Relaxed structures: AuCuSn2

The amount of Bi in AuCuSn2 was varied, by putting it in place of one Sn atom (site 2 of 6) in cells of 36 and 12 atoms. In each cell the atoms and the lattice relaxed.

AuCuSn2 (P3m1), relaxed in PBE+D3 (GPAW):
{"group": "P3m1", "cell": {"a": 4.226, "c": 15.961}, "sites": [["Au", "1a", 0, 0, 0.1611], ["Au", "1a", 0, 0, 0.3429], ["Au", "1a", 0, 0, 0.8291], ["Cu", "1a", 0, 0, 0.5092], ["Cu", "1a", 0, 0, 0.6621], ["Cu", "1a", 0, 0, 0.9954], ["Sn", "1b", "1/3", "2/3", 0.0705], ["Sn", "1b", "1/3", "2/3", 0.4337], ["Sn", "1b", "1/3", "2/3", 0.7381], ["Sn", "1c", "2/3", "1/3", 0.2517], ["Sn", "1c", "2/3", "1/3", 0.5854], ["Sn", "1c", "2/3", "1/3", 0.9205]]}

Bi substituting for Sn (site 2 of 6) in AuCuSn2 (P3m1), 5.56% Bi, relaxed in PBEsol (VASP):
{"group": "P31m", "cell": {"a": 7.353, "c": 15.762}, "sites": [["Au", "3c", 0, 0.3327, 0.8286], ["Au", "3c", 0, 0.3346, 0.3431], ["Au", "3c", 0, 0.3455, 0.1631], ["Bi", "1a", 0, 0, 0.0728], ["Cu", "3c", 0, 0.3336, 0.5085], ["Cu", "3c", 0, 0.3339, 0.6625], ["Cu", "3c", 0, 0.3404, 0.9948], ["Sn", "1a", 0, 0, 0.4334], ["Sn", "1a", 0, 0, 0.7376], ["Sn", "2b", "1/3", "2/3", 0.0714], ["Sn", "2b", "1/3", "2/3", 0.4326], ["Sn", "2b", "1/3", "2/3", 0.7388], ["Sn", "3c", 0, 0.6669, 0.5854], ["Sn", "3c", 0, 0.6681, 0.9177], ["Sn", "3c", 0, 0.6714, 0.2532]]}

Bi substituting for Sn (site 2 of 6) in AuCuSn2 (P3m1), 16.7% Bi, relaxed in PBEsol (VASP):
12
Lattice="4.2754 0 0 -2.1377 3.7026 0 0 0 15.797" pbc="T T T"
Bi 0 2.468 1.117
Au 0 0 2.63
Sn 2.138 1.234 4.036
Au 0 0 5.443
Sn 0 2.468 6.859
Cu 0 0 8.041
Sn 2.138 1.234 9.239
Cu 0 0 10.46
Sn 0 2.468 11.653
Au 0 0 13.067
Sn 2.138 1.234 14.457
Cu 0 0 15.678

Bi substituting for Sn (site 2 of 6) in AuCuSn2 (P3m1), 16.7% Bi, relaxed in PBE+D3 (GPAW):
12
Lattice="4.27 0 0 -2.135 3.698 0 0 0 16.0461" pbc="T T T"
Bi 0 2.465 1.116
Au 0 0 2.685
Sn 2.135 1.233 4.122
Au 0 0 5.551
Sn 0 2.465 6.995
Cu 0 0 8.186
Sn 2.135 1.233 9.391
Cu 0 0 10.613
Sn 0 2.465 11.807
Au 0 0 13.253
Sn 2.135 1.233 14.682
Cu 0 0 15.902

Bi substituting for Sn (site 2 of 6) in AuCuSn2 (P3m1), 16.7% Bi, relaxed in LAK (VASP):
12
Lattice="4.3918 0 0 -2.1959 3.8034 0 0 0 16.4707" pbc="T T T"
Bi 0 2.536 1.109
Au 0 0 2.781
Sn 2.196 1.268 4.223
Au 0 0 5.721
Sn 0 2.536 7.195
Cu 0 0 8.391
Sn 2.196 1.268 9.63
Cu 0 0 10.9
Sn 0 2.536 12.103
Au 0 0 13.597
Sn 2.196 1.268 15.1
Cu 0 0 16.31
